Relaxed structures from a DFT study of interstitial Ti in MoSi2 (P6222)

They can include metastable forms and reference structures, such as a clean host or a free molecule. Learned potentials proposed many of the starting structures, and made any amorphous part.

A periodic cell (Mo24Si48Ti, charge +1, atomic moments summing to 0.8 μB), relaxed in r2SCAN:
73
Lattice="0 -7.9397 -6.5772 0 -7.9397 6.5772 -9.1679 0 -6.5772" pbc="T T T"
Si -8.03 -8.603 -10.957
Mo -8.056 -9.962 -8.782
Si -5.698 -8.605 -8.773
Si -8.066 -7.319 -8.77
Mo -5.742 -5.957 -8.769
Si -8.004 -4.618 -8.746
Si -6.847 -13.234 -6.553
Si -6.88 -10.647 -6.606
Si -4.596 -9.25 -6.606
Mo -6.875 -7.973 -6.618
Mo -2.339 -7.906 -6.555
Si -9.163 -6.673 -6.589
Si -4.598 -6.662 -6.603
Si -6.888 -5.26 -6.594
Mo -4.601 -3.972 -6.563
Si -6.855 -2.673 -6.547
Si -9.134 -1.262 -6.53
Si -8.074 -8.752 -4.586
Si -5.68 -7.299 -4.459
Mo -7.997 -5.96 -4.471
Si -5.691 -15.239 -4.356
Si -5.74 -12.575 -4.387
Si -7.983 -11.288 -4.362
Si -3.435 -11.247 -4.435
Mo -5.733 -9.941 -4.415
Mo -1.161 -9.922 -4.399
Si -3.505 -8.619 -4.403
Mo -3.435 -5.956 -4.371
Si -5.738 -4.628 -4.379
Si -7.994 -3.337 -4.386
Si -3.439 -3.326 -4.363
Mo -8.044 -13.881 -4.333
Mo -5.694 -2.042 -4.312
Si -1.191 -4.534 -4.243
Si -1.292 -7.461 -4.102
Si -7.497 -7.58 -2.747
Mo -1.31 -13.802 -2.33
Si -3.505 -12.531 -2.306
Si -3.474 -15.205 -2.22
Si -5.78 -11.282 -2.199
Si -1.197 -11.277 -2.238
Mo -7.996 -9.915 -2.211
Mo -3.438 -9.943 -2.206
Si -3.455 -7.292 -2.172
Mo -5.718 -5.986 -2.21
Si -8.048 -4.668 -2.209
Si -3.414 -4.614 -2.182
Si -5.785 -3.364 -2.186
Mo -3.406 -1.97 -2.187
Si -5.57 -8.707 -2.082
Si -1.141 -8.689 -2.101
Mo -1.163 -5.96 -2.142
Si -1.162 -3.257 -2.136
Ti -8.626 -6.899 -0.97
Si -2.505 -13.132 -0.195
Mo -0.026 -11.932 0.029
Si -2.288 -10.614 0.008
Si -0.036 -9.307 -0.046
Mo -2.279 -7.971 0.019
Si -4.563 -6.696 0.011
Si -2.314 -5.254 -0.011
Mo -4.602 -3.972 -0.019
Mo -0.002 -3.933 0.002
Si -2.281 -2.639 -0.009
Si -4.536 -9.301 0.077
Mo -6.703 -8.078 0.11
Si -0.724 -14.181 0.727
Mo -3.479 -5.944 2.132
Si -1.191 -4.6 2.135
Mo -1.133 -9.935 2.191
Si -3.446 -8.589 2.213
Si -1.127 -7.28 2.177
Si -1.123 -8.52 4.368

A periodic cell (Mo24Si48Ti, charge +1, atomic moments summing to 0.8 μB), relaxed in r2SCAN:
73
Lattice="0 -7.9397 -6.5772 0 -7.9397 6.5772 -9.1679 0 -6.5772" pbc="T T T"
Si -8.032 -8.562 -11.005
Mo -7.995 -9.966 -8.871
Si -5.7 -8.579 -8.821
Si -8.006 -7.289 -8.828
Mo -5.703 -5.938 -8.847
Si -8.013 -4.64 -8.814
Mo -9.152 -11.966 -6.65
Si -4.559 -6.638 -6.653
Si -9.159 -14.578 -6.612
Si -6.862 -13.198 -6.624
Si -6.864 -10.582 -6.622
Si -4.565 -9.228 -6.644
Mo -6.775 -7.938 -6.617
Mo -2.277 -7.923 -6.645
Si -6.818 -5.26 -6.624
Mo -9.157 -3.77 -6.586
Si -6.832 -2.647 -6.614
Si -9.162 -1.246 -6.606
Si -9.016 -8.132 -5.604
Si -1.131 -7.279 -4.48
Mo -3.438 -5.944 -4.464
Si -1.17 -4.584 -4.468
Si -5.709 -15.214 -4.439
Mo -8.014 -13.878 -4.445
Si -5.764 -12.538 -4.433
Si -3.388 -11.254 -4.435
Si -8.011 -11.231 -4.435
Mo -5.67 -9.937 -4.42
Mo -1.164 -9.881 -4.42
Si -3.42 -8.59 -4.443
Si -5.606 -7.224 -4.444
Mo -7.965 -5.959 -4.383
Si -5.742 -4.602 -4.411
Si -7.967 -3.295 -4.429
Si -3.431 -3.319 -4.411
Mo -5.712 -1.967 -4.436
Si -7.58 -8.546 -4.086
Mo -1.18 -5.917 -2.379
Si -1.195 -11.294 -2.304
Si -1.14 -8.489 -2.325
Si -3.464 -7.27 -2.266
Si -1.181 -3.278 -2.259
Mo -3.442 -1.972 -2.253
Si -3.474 -15.229 -2.242
Mo -1.155 -13.886 -2.239
Si -3.43 -12.553 -2.245
Si -5.741 -11.274 -2.228
Mo -7.983 -9.946 -2.2
Mo -3.448 -9.934 -2.239
Si -5.655 -8.577 -2.205
Si -8.043 -7.232 -2.161
Mo -5.688 -5.936 -2.224
Si -7.953 -4.618 -2.249
Si -3.42 -4.6 -2.249
Si -5.738 -3.305 -2.225
Si -0.338 -9.639 -0.443
Ti -0.008 -6.192 -0.225
Si -2.3 -13.22 -0.063
Mo -2.334 -7.938 -0.069
Si -4.576 -6.641 -0.058
Si -2.342 -5.246 -0.08
Si -2.282 -2.623 -0.056
Mo -4.588 -11.917 -0.033
Si -2.411 -10.664 -0.029
Si -4.589 -9.228 -0.049
Mo -6.865 -7.919 -0.04
Mo -4.568 -3.951 -0.035
Mo -1.178 -9.939 2.127
Si -3.49 -8.604 2.139
Mo -3.455 -5.936 2.135
Si -1.127 -4.63 2.096
Si -1.374 -7.205 2.279
Si -1.109 -8.603 4.339

A periodic cell (Mo24Si48Ti, charge +2), relaxed in r2SCAN:
73
Lattice="0 -7.9397 -6.5772 0 -7.9397 6.5772 -9.1679 0 -6.5772" pbc="T T T"
Si -8.036 -8.597 -10.959
Mo -8.053 -9.963 -8.783
Si -5.703 -8.606 -8.774
Si -8.065 -7.316 -8.767
Mo -5.744 -5.963 -8.771
Si -8.003 -4.622 -8.749
Si -6.847 -13.228 -6.551
Si -6.875 -10.644 -6.605
Si -4.592 -9.251 -6.607
Mo -6.873 -7.97 -6.613
Mo -2.305 -7.91 -6.565
Si -9.163 -6.67 -6.586
Si -4.596 -6.662 -6.604
Si -6.889 -5.266 -6.593
Mo -4.606 -3.968 -6.565
Si -6.855 -2.682 -6.551
Si -9.136 -1.297 -6.534
Si -8.072 -8.753 -4.586
Si -5.677 -7.298 -4.455
Mo -7.999 -5.962 -4.457
Si -5.697 -15.243 -4.364
Si -5.739 -12.576 -4.386
Si -7.982 -11.288 -4.363
Si -3.435 -11.249 -4.432
Mo -5.731 -9.94 -4.414
Mo -1.165 -9.922 -4.397
Si -3.502 -8.616 -4.404
Mo -3.43 -5.957 -4.379
Si -5.742 -4.629 -4.381
Si -7.996 -3.333 -4.389
Si -3.442 -3.324 -4.364
Mo -8.043 -13.885 -4.341
Mo -5.707 -2.033 -4.324
Si -1.191 -4.526 -4.233
Si -1.281 -7.464 -4.103
Si -7.505 -7.588 -2.738
Mo -1.313 -13.818 -2.311
Si -3.513 -12.527 -2.304
Si -3.488 -15.222 -2.227
Si -5.782 -11.284 -2.2
Si -1.199 -11.275 -2.233
Mo -7.994 -9.918 -2.207
Mo -3.435 -9.943 -2.207
Si -3.449 -7.293 -2.17
Mo -5.729 -5.992 -2.199
Si -8.041 -4.635 -2.211
Si -3.415 -4.618 -2.182
Si -5.774 -3.357 -2.187
Mo -3.409 -1.973 -2.188
Si -5.564 -8.706 -2.094
Si -1.14 -8.686 -2.099
Mo -1.162 -5.959 -2.143
Si -1.162 -3.257 -2.132
Ti -8.642 -6.888 -0.966
Si -2.51 -13.114 -0.19
Mo -0.022 -11.924 0.026
Si -2.288 -10.607 0.009
Si -0.034 -9.302 -0.045
Mo -2.281 -7.971 0.022
Si -4.558 -6.687 0.014
Si -2.312 -5.259 -0.009
Mo -4.6 -3.976 -0.016
Mo -0.001 -3.941 0.003
Si -2.284 -2.65 -0.006
Si -4.535 -9.3 0.069
Mo -6.704 -8.076 0.083
Si -0.737 -14.153 0.734
Mo -3.472 -5.949 2.143
Si -1.186 -4.608 2.14
Mo -1.135 -9.935 2.194
Si -3.45 -8.594 2.208
Si -1.129 -7.281 2.178
Si -1.119 -8.522 4.364

A periodic cell (Mo24Si48Ti, charge +1, atomic moments summing to 0.8 μB), relaxed in r2SCAN:
73
Lattice="0 -7.9397 -6.5772 0 -7.9397 6.5772 -9.1679 0 -6.5772" pbc="T T T"
Si -8.099 -8.55 -11.006
Si -6.295 -8.451 -9.188
Mo -8.098 -9.924 -8.768
Mo -5.774 -5.924 -8.826
Si -7.998 -4.564 -8.772
Si -8.195 -7.169 -8.721
Si -4.803 -8.197 -7.72
Si -9.143 -14.543 -6.56
Si -6.889 -13.16 -6.568
Si -6.855 -10.542 -6.581
Mo -6.968 -7.888 -6.566
Si -6.899 -5.231 -6.567
Mo -9.153 -3.945 -6.562
Si -6.881 -2.626 -6.575
Mo -4.585 -11.927 -6.524
Mo -2.213 -7.919 -6.531
Ti -4.55 -6.285 -6.448
Si -4.247 -9.562 -6.178
Si -5.692 -15.122 -4.483
Mo -8.063 -13.843 -4.385
Si -5.791 -12.515 -4.365
Si -8.015 -11.207 -4.386
Mo -1.136 -9.9 -4.373
Si -8.028 -8.549 -4.362
Si -5.749 -7.249 -4.36
Si -5.729 -4.615 -4.365
Si -1.146 -4.573 -4.353
Si -8.014 -3.31 -4.381
Mo -5.762 -1.974 -4.417
Si -3.39 -11.264 -4.312
Mo -5.753 -9.933 -4.33
Si -3.417 -8.459 -4.295
Si -1.117 -7.24 -4.346
Mo -8.04 -5.908 -4.344
Mo -3.399 -5.883 -4.254
Si -3.398 -3.253 -4.346
Si -3.215 -15.099 -2.275
Mo -1.116 -13.847 -2.18
Si -5.775 -11.21 -2.173
Si -1.198 -11.229 -2.172
Mo -8.026 -9.881 -2.17
Mo -3.428 -9.873 -2.191
Si -1.159 -8.574 -2.164
Si -5.702 -8.535 -2.179
Si -8.034 -7.245 -2.173
Mo -5.724 -5.909 -2.165
Si -7.974 -4.571 -2.173
Si -1.148 -3.285 -2.191
Si -5.735 -3.25 -2.174
Mo -3.374 -1.984 -2.177
Si -3.441 -12.552 -2.125
Si -3.458 -7.252 -2.138
Mo -1.152 -5.909 -2.15
Si -3.402 -4.564 -2.146
Si -2.232 -13.168 0.05
Mo -0.003 -11.866 0.021
Mo -4.583 -11.739 0.017
Si -2.274 -10.551 0.022
Si -4.592 -9.174 -0.003
Si -0.024 -9.198 0.028
Mo -6.874 -7.888 0.011
Mo -2.302 -7.901 0.04
Si -4.555 -6.61 -0.013
Si -2.292 -5.244 0.031
Si -2.165 -2.689 -0.008
Si 0.001 -1.264 0
Si -0.016 -6.6 0.055
Mo -1.131 -9.881 2.213
Si -3.462 -8.571 2.221
Si -1.118 -7.259 2.21
Mo -3.429 -5.921 2.198
Si -1.142 -4.581 2.218
Si -1.075 -8.569 4.406

A periodic cell (Mo54Si108Ti, charge +2), relaxed in r2SCAN:
163
Lattice="0 0 13.1544 13.7519 0 0 6.876 11.9095 0" pbc="T T T"
Mo 11.465 0.021 0.002
Si 4.609 1.282 0
Si 13.791 1.281 0.026
Si 11.505 2.663 0.04
Mo 4.607 3.958 0.004
Mo 9.154 3.986 0.008
Si 6.846 5.25 0.004
Si 16.084 5.236 0.026
Si 4.573 6.638 0.002
Si 13.788 6.631 0.035
Mo 11.434 7.948 0.009
Mo 16.031 7.919 0.002
Mo 6.835 7.958 0.001
Si 18.311 9.245 0.001
Si 6.872 10.614 0.003
Mo 9.182 11.895 0
Si 2.37 2.605 0.067
Mo 13.941 3.837 0.074
Si 10.698 5.72 0.718
Si 3.468 0.647 2.204
Si 8.042 0.637 2.19
Si 12.643 0.639 2.199
Mo 1.183 1.942 2.244
Mo 5.741 1.976 2.191
Mo 10.307 1.969 2.201
Si 3.448 3.312 2.216
Si 7.959 3.298 2.179
Si 12.601 3.32 2.188
Si 5.755 4.62 2.203
Si 14.956 4.6 2.22
Mo 3.456 5.951 2.202
Mo 8.041 5.965 2.197
Mo 12.585 5.966 2.228
Si 5.704 7.288 2.199
Si 14.882 7.28 2.21
Si 8.022 8.6 2.188
Si 12.635 8.605 2.196
Si 17.206 8.582 2.189
Mo 10.316 9.924 2.197
Mo 14.897 9.916 2.181
Mo 19.474 9.923 2.183
Si 17.169 11.244 2.184
Si 8.007 11.256 2.199
Si 12.592 11.257 2.19
Si 10.264 7.393 2.336
Si 10.206 4.441 2.464
Si 1.129 0.63 4.389
Si 5.715 0.643 4.388
Si 10.286 0.618 4.381
Mo 3.463 1.981 4.397
Mo 8.017 1.975 4.389
Mo 12.596 1.971 4.376
Si 5.749 3.309 4.39
Si 14.938 3.309 4.386
Si 3.429 4.616 4.386
Si 7.995 4.61 4.401
Si 12.579 4.602 4.388
Mo 5.74 5.952 4.38
Mo 10.299 5.954 4.428
Mo 14.902 5.951 4.385
Si 8.032 7.298 4.385
Si 12.63 7.298 4.394
Si 17.212 7.29 4.384
Si 5.702 8.591 4.379
Si 10.296 8.633 4.441
Si 14.88 8.591 4.385
Mo 8.021 9.921 4.379
Mo 12.611 9.926 4.383
Mo 17.185 9.92 4.378
Si 10.34 11.268 4.386
Si 14.914 11.251 4.384
Si 19.498 11.25 4.38
Si 10.316 3.228 4.48
Si 11.435 2.617 6.538
Mo 13.762 3.952 6.546
Si 16.062 5.277 6.548
Mo 2.29 -0.001 6.57
Si 4.592 1.295 6.577
Si 9.158 1.284 6.588
Si 13.757 1.284 6.558
Si 2.306 2.664 6.57
Si 6.872 2.663 6.578
Mo 4.584 3.969 6.574
Mo 9.164 3.955 6.591
Si 6.857 5.262 6.567
Si 11.458 5.253 6.572
Si 4.583 6.642 6.569
Si 13.757 6.648 6.562
Si 9.149 6.653 6.571
Mo 16.043 7.941 6.573
Mo 6.861 7.958 6.558
Mo 11.455 7.951 6.573
Si 13.755 9.244 6.576
Si 18.329 9.238 6.572
Si 9.157 9.256 6.575
Si 6.869 10.602 6.568
Si 11.464 10.612 6.575
Si 16.043 10.6 6.579
Mo 13.757 11.903 6.581
Mo 18.334 11.9 6.576
Si 12.56 3.168 8.578
Si 14.97 4.61 8.699
Mo 7.963 5.968 8.714
Mo 12.636 5.957 8.711
Si 5.697 7.295 8.749
Si 10.264 7.324 8.723
Si 8.02 8.622 8.73
Si 3.467 0.641 8.755
Si 8.039 0.645 8.776
Si 12.639 0.613 8.778
Mo 1.168 1.976 8.751
Mo 5.737 1.977 8.769
Mo 10.325 1.981 8.778
Si 3.436 3.308 8.762
Si 7.989 3.323 8.76
Si 5.743 4.619 8.756
Si 10.327 4.631 8.757
Mo 17.186 5.952 8.764
Si 14.887 7.295 8.76
Si 12.624 8.588 8.754
Si 17.204 8.592 8.768
Mo 10.307 9.939 8.756
Mo 14.897 9.919 8.78
Mo 19.472 9.926 8.767
Si 8.006 11.261 8.757
Si 12.588 11.254 8.768
Si 17.166 11.258 8.772
Si 13.148 4.321 10.439
Mo 10.139 6.042 10.847
Si 7.933 7.339 10.843
Mo 12.64 1.987 10.946
Si 10.341 3.39 10.939
Si 7.971 4.636 10.922
Si 12.587 7.292 10.941
Si 10.254 8.61 10.925
Si 1.131 0.622 10.953
Si 5.727 0.635 10.955
Si 10.3 0.667 10.965
Mo 3.475 1.962 10.951
Mo 8.039 1.996 10.954
Si 5.755 3.316 10.951
Si 3.446 4.623 10.961
Mo 14.908 5.935 10.96
Mo 5.712 5.958 10.955
Si 17.2 7.286 10.96
Si 5.674 8.603 10.954
Si 14.863 8.575 10.962
Mo 8.002 9.935 10.952
Mo 12.596 9.905 10.954
Mo 17.184 9.928 10.968
Si 10.342 11.253 10.954
Si 14.927 11.26 10.961
Si 19.5 11.264 10.968
Si 15.094 3.207 11.056
Ti 11.988 5.027 12.197
Si 8.931 6.756 12.953
Si 9.178 1.308 13.149
Si 6.882 2.661 13.137
Si 13.746 9.225 13.146
Si 9.16 9.274 13.147
Si 11.464 10.603 13.149
Mo 13.759 11.904 13.145
Si 16.039 10.614 13.15

A periodic cell (Mo54Si108Ti), relaxed in r2SCAN:
163
Lattice="0 0 13.1544 13.7519 0 0 6.876 11.9095 0" pbc="T T T"
Si 9.152 1.3 0.01
Si 13.719 1.28 -0.001
Si 6.75 2.648 0.032
Si 6.851 5.284 0.003
Si 11.414 5.264 0.001
Mo 11.448 7.919 0.003
Mo 6.871 7.955 0.004
Si 9.15 9.235 0
Si 11.48 10.44 0.048
Si 16.059 10.601 0.008
Mo 9.162 11.872 0.014
Ti 3.928 2.28 1.101
Si 14.773 4.731 2.142
Si 8.082 0.627 2.221
Si 12.616 0.655 2.203
Mo 10.323 1.977 2.192
Mo 14.857 2.003 2.182
Si 7.999 3.296 2.191
Si 12.57 3.31 2.195
Si 5.662 4.524 2.162
Si 10.31 4.603 2.2
Mo 8.007 5.95 2.196
Mo 12.581 5.959 2.193
Mo 17.142 6.022 2.208
Si 5.7 7.279 2.184
Si 10.264 7.258 2.193
Si 14.869 7.316 2.203
Si 8.028 8.569 2.199
Si 12.618 8.576 2.207
Si 17.208 8.61 2.187
Mo 5.729 9.925 2.197
Mo 10.31 9.865 2.223
Mo 14.905 9.912 2.204
Si 7.966 11.245 2.195
Si 12.624 11.223 2.225
Si 17.182 11.259 2.202
Si 3.41 0.429 2.354
Mo 5.912 1.873 2.371
Si 3.028 3.643 2.628
Si 1.124 0.645 4.388
Si 5.715 0.587 4.438
Si 10.298 0.651 4.401
Mo 3.413 1.954 4.399
Mo 8.092 1.976 4.447
Mo 12.606 1.988 4.397
Si 5.775 3.314 4.399
Si 10.325 3.305 4.399
Si 14.875 3.33 4.407
Si 8.004 4.605 4.384
Si 12.569 4.62 4.395
Mo 10.31 5.944 4.385
Mo 5.718 5.95 4.383
Mo 14.872 5.965 4.415
Si 8.035 7.277 4.386
Si 12.614 7.283 4.397
Si 17.203 7.335 4.385
Si 5.708 8.585 4.382
Si 10.284 8.553 4.399
Si 14.871 8.591 4.402
Mo 8.012 9.918 4.386
Mo 12.607 9.893 4.411
Mo 17.193 9.926 4.39
Si 14.932 11.257 4.401
Si 19.497 11.258 4.393
Si 10.325 11.19 4.459
Si 3.454 4.782 4.556
Si 4.579 1.294 6.585
Si 9.184 1.298 6.591
Si 13.746 1.296 6.581
Si 2.285 2.665 6.571
Si 6.89 2.674 6.577
Si 11.453 2.671 6.583
Mo 4.588 3.966 6.595
Mo 9.174 3.986 6.596
Mo 13.742 3.969 6.587
Si 6.882 5.271 6.577
Si 11.449 5.265 6.583
Si 16.007 5.284 6.619
Si 9.166 6.632 6.577
Si 13.736 6.647 6.58
Si 4.587 6.653 6.583
Mo 6.872 7.94 6.571
Mo 11.451 7.931 6.587
Mo 16.043 7.947 6.583
Si 9.159 9.231 6.583
Si 13.754 9.233 6.587
Si 18.338 9.246 6.577
Si 6.875 10.609 6.578
Si 11.46 10.587 6.59
Si 16.05 10.609 6.582
Mo 9.164 11.901 6.589
Mo 13.753 11.9 6.592
Mo 18.341 11.908 6.587
Si 12.578 11.225 8.729
Si 3.449 0.649 8.777
Si 8.053 0.649 8.766
Si 12.623 0.653 8.771
Mo 5.728 1.993 8.755
Mo 10.31 1.985 8.779
Mo 14.887 1.989 8.759
Si 3.409 3.322 8.763
Si 8.005 3.329 8.771
Si 12.572 3.32 8.766
Si 5.758 4.634 8.771
Si 10.325 4.626 8.772
Si 14.898 4.634 8.758
Mo 8.037 5.955 8.753
Mo 12.594 5.954 8.763
Mo 17.181 5.965 8.758
Si 5.715 7.309 8.757
Si 10.283 7.286 8.766
Si 14.871 7.299 8.763
Si 8.039 8.586 8.767
Si 12.623 8.576 8.769
Si 17.211 8.599 8.766
Mo 10.307 9.919 8.763
Mo 14.903 9.924 8.768
Mo 19.484 9.933 8.762
Si 7.994 11.26 8.768
Si 17.175 11.262 8.772
Si 5.861 0.602 10.795
Mo 3.395 1.982 10.948
Si 5.758 3.349 10.947
Si 14.849 3.352 10.889
Si 12.546 4.634 10.95
Si 3.362 4.658 10.909
Mo 5.757 6.025 10.9
Mo 14.867 5.975 10.936
Si 17.213 7.307 10.947
Si 5.711 8.596 10.948
Si 14.872 8.587 10.948
Mo 12.6 9.903 10.932
Si 10.32 11.224 10.944
Si 1.12 0.654 10.961
Si 10.287 0.655 10.967
Mo 8.01 1.981 10.965
Mo 12.592 1.984 10.961
Si 10.316 3.324 10.963
Si 7.989 4.633 10.964
Mo 10.3 5.96 10.962
Si 8.023 7.294 10.95
Si 12.61 7.288 10.952
Si 10.284 8.579 10.955
Mo 8.021 9.928 10.952
Mo 17.19 9.931 10.956
Si 14.952 11.236 10.964
Si 19.496 11.26 10.956
Si 4.672 0.823 12.731
Si 2.072 2.742 12.992
Mo 4.579 4.185 12.972
Si 11.433 2.672 13.15
Mo 13.694 3.999 13.126
Si 16.03 5.323 13.124
Si 9.139 6.631 13.149
Si 13.734 6.643 13.141
Si 4.581 6.688 13.128
Mo 16.034 7.954 13.145
Si 13.766 9.223 13.145
Si 18.339 9.254 13.147
Si 6.874 10.602 13.146
Mo 13.784 11.84 13.141
Mo 11.458 0.003 13.152
Mo 9.153 3.964 13.152

A periodic cell (Mo54Si108Ti, charge +1, atomic moments summing to 0.8 μB), relaxed in r2SCAN:
163
Lattice="0 0 13.1544 13.7519 0 0 6.876 11.9095 0" pbc="T T T"
Mo 11.466 0.022 0.004
Si 4.609 1.281 0.003
Si 13.795 1.294 0.022
Si 11.504 2.684 0.043
Mo 4.609 3.957 0.006
Mo 9.128 3.986 0.027
Si 6.846 5.249 0.007
Si 16.084 5.23 0.029
Si 4.573 6.636 0.003
Si 13.788 6.619 0.035
Mo 11.432 7.944 0.014
Mo 16.031 7.919 0.003
Mo 6.837 7.953 0.002
Si 18.314 9.245 0.001
Si 6.874 10.615 0.004
Mo 9.184 11.895 0.002
Si 2.37 2.606 0.073
Mo 13.956 3.839 0.094
Si 10.713 5.696 0.715
Si 3.468 0.644 2.207
Si 8.046 0.636 2.192
Si 12.647 0.64 2.198
Mo 5.74 1.973 2.195
Mo 10.314 1.962 2.208
Si 3.451 3.31 2.218
Si 7.957 3.292 2.181
Si 12.606 3.318 2.189
Si 5.754 4.62 2.205
Si 14.96 4.603 2.226
Mo 3.458 5.952 2.205
Mo 8.03 5.966 2.208
Mo 12.582 5.971 2.235
Si 5.705 7.286 2.201
Si 14.88 7.28 2.211
Si 8.023 8.597 2.188
Si 12.633 8.602 2.197
Si 17.207 8.582 2.189
Mo 10.315 9.922 2.199
Mo 14.897 9.915 2.183
Mo 19.475 9.921 2.184
Si 17.171 11.244 2.185
Si 8.01 11.255 2.2
Si 12.593 11.255 2.191
Mo 1.192 1.936 2.252
Si 10.262 7.383 2.33
Si 10.194 4.441 2.466
Si 1.131 0.627 4.391
Si 5.716 0.642 4.39
Si 10.289 0.617 4.383
Mo 3.468 1.982 4.403
Mo 8.018 1.973 4.392
Mo 12.6 1.971 4.38
Si 5.75 3.307 4.393
Si 14.941 3.308 4.387
Si 3.432 4.616 4.388
Si 7.993 4.609 4.402
Si 12.578 4.602 4.386
Mo 5.737 5.951 4.386
Mo 10.297 5.952 4.432
Mo 14.905 5.951 4.388
Si 8.033 7.298 4.387
Si 12.63 7.297 4.396
Si 17.213 7.29 4.386
Si 5.703 8.591 4.379
Si 10.295 8.629 4.437
Si 14.881 8.591 4.386
Mo 8.021 9.92 4.38
Mo 12.613 9.926 4.385
Mo 17.186 9.92 4.38
Si 14.915 11.25 4.385
Si 10.342 11.266 4.387
Si 19.5 11.251 4.38
Si 10.32 3.228 4.48
Si 11.435 2.619 6.539
Mo 13.764 3.949 6.544
Si 16.064 5.274 6.55
Si 4.595 1.294 6.581
Si 9.159 1.283 6.591
Si 13.759 1.283 6.56
Si 2.308 2.664 6.572
Si 6.874 2.663 6.583
Mo 4.585 3.966 6.576
Mo 9.164 3.954 6.591
Si 6.857 5.26 6.569
Si 11.46 5.25 6.572
Si 4.584 6.642 6.571
Si 13.759 6.648 6.562
Si 9.148 6.653 6.571
Mo 16.044 7.942 6.575
Mo 6.861 7.961 6.555
Mo 11.457 7.952 6.572
Si 13.756 9.243 6.579
Si 18.33 9.238 6.573
Si 9.159 9.257 6.574
Si 6.87 10.601 6.568
Si 11.466 10.612 6.576
Si 16.044 10.598 6.581
Mo 9.168 11.907 6.57
Mo 13.758 11.901 6.584
Mo 18.335 11.899 6.577
Si 12.559 3.165 8.577
Si 14.972 4.608 8.698
Mo 7.96 5.971 8.708
Mo 12.644 5.954 8.705
Si 5.699 7.294 8.749
Si 10.263 7.33 8.717
Si 8.019 8.623 8.73
Si 3.468 0.641 8.758
Si 8.039 0.646 8.779
Si 12.638 0.612 8.78
Mo 1.172 1.973 8.75
Mo 5.739 1.977 8.773
Mo 10.322 1.984 8.776
Si 3.437 3.307 8.766
Si 7.99 3.329 8.767
Si 5.745 4.621 8.759
Si 10.329 4.632 8.758
Mo 3.437 5.951 8.762
Si 14.89 7.293 8.761
Si 12.626 8.583 8.757
Si 17.205 8.591 8.771
Mo 10.306 9.943 8.755
Mo 14.898 9.919 8.782
Mo 19.472 9.926 8.767
Si 8.007 11.261 8.757
Si 12.589 11.253 8.771
Si 17.165 11.26 8.774
Si 13.153 4.316 10.434
Mo 10.142 6.062 10.824
Si 7.943 7.337 10.844
Mo 12.638 1.977 10.938
Si 10.344 3.395 10.946
Si 7.986 4.652 10.933
Si 12.582 7.275 10.941
Si 10.254 8.608 10.923
Si 1.13 0.622 10.954
Si 5.728 0.633 10.958
Si 10.301 0.671 10.968
Mo 3.475 1.959 10.953
Mo 8.039 1.997 10.955
Si 5.759 3.318 10.954
Si 3.446 4.623 10.964
Mo 14.914 5.938 10.951
Mo 5.713 5.96 10.956
Si 17.201 7.285 10.961
Si 5.677 8.602 10.955
Si 14.86 8.571 10.963
Mo 8.002 9.936 10.952
Mo 12.596 9.902 10.954
Mo 17.185 9.928 10.968
Si 10.341 11.25 10.956
Si 14.928 11.26 10.964
Si 19.5 11.264 10.97
Si 15.09 3.199 11.066
Ti 11.997 5.029 12.186
Si 8.935 6.735 12.954
Si 6.879 2.662 13.14
Si 13.746 9.22 13.147
Si 9.162 9.266 13.146
Mo 13.76 11.903 13.148
Si 9.181 1.313 13.151
Si 11.463 10.597 13.151
Si 16.04 10.614 13.151

A periodic cell (Mo24Si48Ti, charge +2), relaxed in r2SCAN:
73
Lattice="0 -7.9397 -6.5772 0 -7.9397 6.5772 -9.1679 0 -6.5772" pbc="T T T"
Si -8.126 -8.552 -11.038
Si -6.406 -8.425 -9.268
Mo -8.125 -9.941 -8.775
Mo -5.754 -5.934 -8.825
Si -7.984 -4.563 -8.762
Si -8.234 -7.151 -8.692
Si -4.858 -8.181 -7.877
Si -9.13 -14.529 -6.553
Si -6.883 -13.153 -6.564
Si -6.859 -10.538 -6.583
Mo -6.963 -7.903 -6.578
Si -6.857 -5.253 -6.567
Mo -9.147 -3.948 -6.558
Si -6.87 -2.657 -6.571
Si -9.161 -1.276 -6.586
Mo -9.166 -11.87 -6.548
Mo -4.58 -11.887 -6.528
Mo -2.195 -7.905 -6.528
Ti -4.514 -6.467 -6.352
Si -4.297 -9.458 -6.221
Si -5.666 -15.107 -4.505
Mo -8.05 -13.842 -4.37
Si -5.782 -12.504 -4.364
Si -8.01 -11.208 -4.381
Mo -1.151 -9.887 -4.377
Si -8.028 -8.556 -4.364
Si -5.732 -4.619 -4.36
Si -1.145 -4.571 -4.353
Si -8.011 -3.316 -4.383
Mo -5.749 -1.98 -4.432
Si -3.395 -11.245 -4.325
Mo -5.742 -9.911 -4.335
Si -3.412 -8.458 -4.29
Si -5.786 -7.26 -4.319
Si -1.114 -7.229 -4.336
Mo -8.029 -5.917 -4.343
Si -3.399 -3.257 -4.343
Mo -3.396 -5.87 -4.246
Si -3.174 -15.093 -2.274
Mo -1.097 -13.839 -2.182
Si -5.758 -11.216 -2.168
Si -1.202 -11.229 -2.168
Mo -8.012 -9.885 -2.165
Mo -3.438 -9.884 -2.175
Si -1.167 -8.576 -2.157
Si -5.699 -8.547 -2.162
Si -8.027 -7.245 -2.167
Mo -5.714 -5.899 -2.158
Si -7.971 -4.571 -2.171
Si -1.142 -3.281 -2.184
Si -5.737 -3.228 -2.177
Mo -3.374 -1.962 -2.163
Si -3.433 -12.547 -2.144
Si -3.46 -7.248 -2.133
Mo -1.161 -5.902 -2.141
Si -3.405 -4.551 -2.138
Si -2.256 -13.169 0.04
Mo -4.572 -11.824 0.023
Si -2.276 -10.566 0.03
Si -4.584 -9.187 0.006
Si -0.027 -9.205 0.032
Mo -6.868 -7.888 0.012
Mo -2.3 -7.903 0.043
Si -4.545 -6.596 -0.017
Si -2.291 -5.232 0.035
Si -2.185 -2.683 0.003
Si -0.019 -6.598 0.073
Mo -1.132 -9.882 2.22
Si -3.462 -8.569 2.222
Si -1.114 -7.261 2.214
Mo -3.43 -5.913 2.188
Si -1.145 -4.574 2.218
Si -1.059 -8.568 4.411
